Pt6Pd5Si (Cmmm)

This crystal was modelled from Pt6Ni5Si (Cmmm) by replacing Ni by Pd.

We optimised the atoms and lattice with plane-wave r2SCAN in our DFT code, keeping the symmetry. We then ran the hybrid HSE06 (our DFT code) and the hybrid HISS (our DFT code) on the result. For comparison we relaxed it with the machine-learned potential PET-OMat-S.

Computing times, on virtual CPUs of a shared AMD EPYC server
Method | k-points | One run
r2SCAN (our DFT code) | 9×9×5 | 2.7 min on 1 CPU
r2SCAN (VASP) | 9×9×5 | not given
r2SCAN (our DFT code, second run) | 9×9×5 | 49 s on 2 CPUs
HSE06 (our DFT code) | 9×9×5 | 69 s on 16 CPUs
HISS (our DFT code) | 9×9×5 | 75 s on 16 CPUs
PET-OMat-S | n/a | under 1 s on 1 CPU
PBEsol+DMFT (w2dynamics) | 10×10×4 | not given
One run is the wall time to compute the 12-atom cell from scratch, at fixed geometry with those k-points, plus any analysis of its bands, orbitals and charges, which differs between methods. DMFT's k-points and times are for primitive cells, which can have fewer atoms, and one run covers its bands and all the iterations of its loop.

HSE06 tends to make a metal's bands too wide and its moments too large, so a GGA is often nearer to measurement. HISS tends to make a metal's bands too wide and its moments too large, so a GGA is often nearer to measurement. HISS is a doubly range-separated hybrid on PBE, with exact exchange only at middle range. The density of states is a broadened average over interpolated bands, and can be 20% or more from the value at the Fermi level itself.

The crystal is orthorhombic (Cmmm). Its primitive cell in extended XYZ format, in Å:
12
Lattice="1.9396 -5.9575 0 1.9396 5.9575 0 0 0 7.6961" pbc="T T T"
Si 0 0 3.848
Pd 0 0 0
Pd 1.94 -1.973 0
Pd 1.94 1.973 0
Pd 1.94 -1.998 3.848
Pd 1.94 1.998 3.848
Pt 1.94 0 2.069
Pt 1.94 0 5.627
Pt 1.94 -4.007 1.956
Pt 1.94 4.007 5.74
Pt 1.94 4.007 1.956
Pt 1.94 -4.007 5.74

Formation energy (eV/atom): r2SCAN gives −0.159, PET-OMat-S gives −0.164
Volume per atom (Å³): r2SCAN gives 14.82, PET-OMat-S gives 15.16
Bulk modulus (GPa): PET-OMat-S gives 207
Density of states within 0.4 eV of E_F (states/eV per atom): r2SCAN gives 1.04, HSE06 gives 0.80, HISS gives 0.73

It has no band gap in r2SCAN, and the states at the Fermi level are mainly Pt d and Pd d. It has none in HSE06 or HISS either. Dynamical mean-field theory (PBEsol+DMFT in w2dynamics; U = 5.1 eV and J = 0.7 eV on Pd d) describes the paramagnet at 600 K. Such results depend on U and J. The paramagnet is a Fermi liquid. It has a mass enhancement of 1.1 and no large unscreened d moment.

At 0 K, PET-OMat-S finds no imaginary vibration in a supercell of 48 atoms.